Relaxed structures: AgPtAu6

Biaxial strain was applied to AgPtAu6 in the (110) plane. Positive strain is tensile. Indices refer to the conventional cell of the ordered crystal (I4/mmm). On the tetragonal axes of the simpler crystal in which Ag and Pt aren't told apart, (110) is of the type {100}. The atoms and the rest of the lattice relaxed, so that the only stress is the imposed one.

AgPtAu6 (I4/mmm), relaxed in PBEsol (GPAW):
{"group": "I4/mmm", "cell": {"a": 4.114, "c": 15.957}, "sites": [["Ag", "2a", 0, 0, 0], ["Au", "4e", 0, 0, 0.251], ["Au", "8g", 0, 0.5, 0.1222], ["Pt", "2b", 0, 0, 0.5]]}

AgPtAu6 (I4/mmm), +0.75% biaxial strain in the (110) plane, relaxed in r2SCAN (VASP):
{"group": "Fmmm", "cell": {"a": 5.81, "b": 5.919, "c": 16.08}, "sites": [["Ag", "4a", 0, 0, 0], ["Au", "8i", 0, 0, 0.2517], ["Au", "16j", 0.25, 0.25, 0.1223], ["Pt", "4b", 0, 0, 0.5]]}

AgPtAu6 (I4/mmm), +0.75% biaxial strain in the (110) plane, relaxed in PBEsol (GPAW):
{"group": "Fmmm", "cell": {"a": 5.753, "b": 5.862, "c": 16.075}, "sites": [["Ag", "4a", 0, 0, 0], ["Au", "8i", 0, 0, 0.251], ["Au", "16j", 0.25, 0.25, 0.1221], ["Pt", "4b", 0, 0, 0.5]]}

AgPtAu6 (I4/mmm), +1.5% biaxial strain in the (110) plane, relaxed in r2SCAN (VASP):
{"group": "Fmmm", "cell": {"a": 5.743, "b": 5.963, "c": 16.199}, "sites": [["Ag", "4a", 0, 0, 0], ["Au", "8i", 0, 0, 0.2518], ["Au", "16j", 0.25, 0.25, 0.1223], ["Pt", "4b", 0, 0, 0.5]]}

AgPtAu6 (I4/mmm), +1.5% biaxial strain in the (110) plane, relaxed in PBEsol (GPAW):
{"group": "Fmmm", "cell": {"a": 5.699, "b": 5.906, "c": 16.195}, "sites": [["Ag", "4a", 0, 0, 0], ["Au", "8i", 0, 0, 0.2511], ["Au", "16j", 0.25, 0.25, 0.1221], ["Pt", "4b", 0, 0, 0.5]]}

AgPtAu6 (I4/mmm), +2.25% biaxial strain in the (110) plane, relaxed in r2SCAN (VASP):
{"group": "Fmmm", "cell": {"a": 5.694, "b": 6.007, "c": 16.319}, "sites": [["Ag", "4a", 0, 0, 0], ["Au", "8i", 0, 0, 0.2519], ["Au", "16j", 0.25, 0.25, 0.1222], ["Pt", "4b", 0, 0, 0.5]]}

AgPtAu6 (I4/mmm), +2.25% biaxial strain in the (110) plane, relaxed in PBEsol (GPAW):
{"group": "Fmmm", "cell": {"a": 5.656, "b": 5.95, "c": 16.315}, "sites": [["Ag", "4a", 0, 0, 0], ["Au", "8i", 0, 0, 0.2512], ["Au", "16j", 0.25, 0.25, 0.122], ["Pt", "4b", 0, 0, 0.5]]}

AgPtAu6 (I4/mmm), +2.25% biaxial strain in the (110) plane, other dimensions held, relaxed in r2SCAN (VASP):
{"group": "Fmmm", "cell": {"a": 5.875, "b": 6.007, "c": 16.319}, "sites": [["Ag", "4a", 0, 0, 0], ["Au", "8i", 0, 0, 0.2524], ["Au", "16j", 0.25, 0.25, 0.1219], ["Pt", "4b", 0, 0, 0.5]]}

AgPtAu6 (I4/mmm), +2.25% biaxial strain in the (110) plane, other dimensions held, relaxed in PBEsol (GPAW):
{"group": "Fmmm", "cell": {"a": 5.819, "b": 5.95, "c": 16.315}, "sites": [["Ag", "4a", 0, 0, 0], ["Au", "8i", 0, 0, 0.2514], ["Au", "16j", 0.25, 0.25, 0.1219], ["Pt", "4b", 0, 0, 0.5]]}
